Monoclinic Mg2V2O7 from first principles

The starting structure is a calculated one from the Alexandria database (agm002175567).

Structure relaxed by HSE06 in our DFT code. Also run on that structure: MS1 (VASP). Relaxed separately: r2SCAN (our DFT code) and the machine-learned potential SevenNet-0.

Computing times, on virtual CPUs of a shared AMD EPYC server
Method | k-points | One run
HSE06 (our DFT code) | 5×5×6 | 82 s on 2 CPUs
HSE06 (VASP) | 3×3×3 | not given
r2SCAN (our DFT code) | 5×5×6 | 40 s on 1 CPU
MS1 (VASP) | 5×5×6 | not given
r2SCAN+D3(BJ) (our DFT code) | 5×5×6 | 22 s on 1 CPU
HISS (our DFT code) | 3×3×3 | 48 s on 1 CPU
SevenNet-0 | n/a | under 1 s on 1 CPU
One run is the wall time to compute the 11-atom cell from scratch, at fixed geometry with those k-points, plus any analysis of its bands, orbitals and charges, which differs between methods. Semilocal runs correct the energies, forces and stresses of HSE06 (VASP) and HISS (our DFT code) for a coarse k-mesh, and a single run's time leaves them out.

MS1 is a meta-GGA “made simple”, with one fitted parameter. MS1 typically makes a semiconductor's gap 0.6 eV too narrow.

The crystal is monoclinic (C2/m). Its primitive cell in extended XYZ format, in Å:
11
Lattice="3.2172 -4.2964 -0.0253 3.2172 4.2964 -0.0253 -1.0745 0 4.8046" pbc="T T T"
O -0.537 0 2.402
O 1.897 0 3.442
O 3.463 0 1.312
O 1.253 1.401 0.982
O 4.106 -1.401 3.772
O 4.106 1.401 3.772
O 1.253 -1.401 0.982
Mg 3.217 -1.586 -0.025
Mg 3.217 1.586 -0.025
V 1.124 0 1.897
V 4.236 0 2.857

Mg has 6 O at 2.06 to 2.21 Å; V has 4 O at 1.68 to 1.74 Å.

Property | Method and value
Band gap (eV) | HSE06 gives 4.15, r2SCAN gives 2.86, MS1 gives 3.02
Formation energy (eV/atom) | HSE06 gives −2.632, r2SCAN gives −2.769
Volume per atom (Å³) | HSE06 gives 12.05, r2SCAN gives 12.04, SevenNet-0 gives 12.61
Bulk modulus (GPa) | SevenNet-0 gives 96
Harmonic-mean hole mass (m_e) | r2SCAN gives 2.25, MS1 gives 2.47
Shear modulus (GPa) | SevenNet-0 gives 34
Debye temperature from elasticity (K) | SevenNet-0 gives 474
Highest TO phonon at Γ (cm⁻¹) | SevenNet-0 gives 910

In HSE06 the gap is indirect; the valence edge is mainly O p.

A sample of this composition has been made, with a cell that fits P-1 (Tena and García-Granda, 2015).

At 0 K, PBEsol in our DFT code finds no imaginary vibration at the zone centre.